Relaxed structures: Lu2ScAlO6

The Sc and Lu atoms of Lu2ScAlO6 were arranged in different patterns on the sites that they share. All patterns used one cell of 20 atoms with 6 of these sites, and the atoms and the lattice relaxed.

Lu2ScAlO6 (R-3), R-3 order with 73% unlike pairs, relaxed in PBEsol (VASP):
{"group": "R-3", "cell": {"a": 5.435, "c": 13.131}, "sites": [["Al", "3b", 0, 0, 0.5], ["Lu", "6c", 0, 0, 0.2746], ["O", "18f", 0.0291, 0.6189, 0.2527], ["Sc", "3a", 0, 0, 0]]}

Lu2ScAlO6 (R-3), R-3 order with 64% unlike pairs, relaxed in PBEsol (VASP):
{"group": "R-3", "cell": {"a": 5.468, "c": 26.854}, "sites": [["Al", "3a", 0, 0, 0], ["Al", "3b", 0, 0, 0.5], ["Lu", "6c", 0, 0, 0.2442], ["Lu", "6c", 0, 0, 0.3876], ["O", "18f", 0.0033, 0.7214, 0.544], ["O", "18f", 0.0316, 0.4091, 0.6242], ["Sc", "6c", 0, 0, 0.1022]]}

Lu2ScAlO6 (R3), relaxed in PBEsol (VASP):
{"group": "R3", "cell": {"a": 5.462, "c": 26.647}, "sites": [["Al", "3a", 0, 0, 0.2505], ["Al", "3a", 0, 0, 0.7493], ["Lu", "3a", 0, 0, 0.1404], ["Lu", "3a", 0, 0, 0.498], ["Lu", "3a", 0, 0, 0.6386], ["Lu", "3a", 0, 0, 0.862], ["O", "9b", 0.0205, 0.7236, 0.7057], ["O", "9b", 0.0351, 0.6276, 0.8752], ["O", "9b", 0.072, 0.3786, 0.4596], ["O", "9b", 0.0772, 0.3628, 0.9609], ["Sc", "3a", 0, 0, 0.0021], ["Sc", "3a", 0, 0, 0.3546]]}

Lu2ScAlO6 (R-3), R-3 order with 36% unlike pairs, relaxed in PBEsol (VASP):
{"group": "R-3", "cell": {"a": 5.483, "c": 27.011}, "sites": [["Al", "6c", 0, 0, 0.2503], ["Lu", "3a", 0, 0, 0], ["Lu", "3b", 0, 0, 0.5], ["Lu", "6c", 0, 0, 0.3588], ["O", "18f", 0.0112, 0.2883, 0.206], ["O", "18f", 0.0287, 0.2909, 0.7072], ["Sc", "6c", 0, 0, 0.146]]}
